Relaxed structures: SnSe

Films of SnSe with (110) faces were cut to different thicknesses. Each has the bulk's composition, and bare surfaces. The in-plane lattice was held at the bulk's, and all atoms relaxed.

The (110) surface of SnSe (Fm-3m), 6.4 Å film, relaxed in PBEsol (VASP):
6
Lattice="4.2053 0 0 0 5.9472 0 0 0 17.2594" pbc="T T F"
Sn 2.103 2.974 6.598
Se 2.103 0 6.696
Sn 0 0 8.63
Se 0 2.974 8.63
Se 2.103 0 10.563
Sn 2.103 2.974 10.661

The (110) surface of SnSe (Fm-3m), 10.6 Å film, relaxed in PBEsol (VASP):
10
Lattice="4.2053 0 0 0 5.9472 0 0 0 21.5189" pbc="T T F"
Se 2.103 0 6.702
Sn 2.103 2.974 6.685
Sn 0 0 8.589
Se 0 2.974 8.581
Se 2.103 0 10.759
Sn 2.103 2.974 10.759
Sn 0 0 12.93
Se 0 2.974 12.938
Se 2.103 0 14.817
Sn 2.103 2.974 14.834

The (110) surface of SnSe (Fm-3m), 14.9 Å film, relaxed in PBEsol (VASP):
14
Lattice="4.2053 0 0 0 5.9472 0 0 0 25.7783" pbc="T T F"
Se 2.103 0 6.702
Sn 2.103 2.974 6.698
Sn 0 0 8.566
Se 0 2.974 8.566
Se 2.103 0 10.847
Sn 2.103 2.974 10.835
Sn 0 0 12.889
Se 0 2.974 12.889
Se 2.103 0 14.932
Sn 2.103 2.974 14.944
Sn 0 0 17.212
Se 0 2.974 17.212
Se 2.103 0 19.076
Sn 2.103 2.974 19.081

The (110) surface of SnSe (Fm-3m), 19.2 Å film, relaxed in PBEsol (VASP):
18
Lattice="4.2053 0 0 0 5.9472 0 0 0 30.0377" pbc="T T F"
Se 2.103 0 6.712
Sn 2.103 2.974 6.712
Sn 0 0 8.567
Se 0 2.974 8.566
Se 2.103 0 10.892
Sn 2.103 2.974 10.882
Sn 0 0 12.882
Se 0 2.974 12.883
Se 2.103 0 15.019
Sn 2.103 2.974 15.019
Sn 0 0 17.156
Se 0 2.974 17.154
Se 2.103 0 19.146
Sn 2.103 2.974 19.156
Sn 0 0 21.471
Se 0 2.974 21.471
Se 2.103 0 23.326
Sn 2.103 2.974 23.326
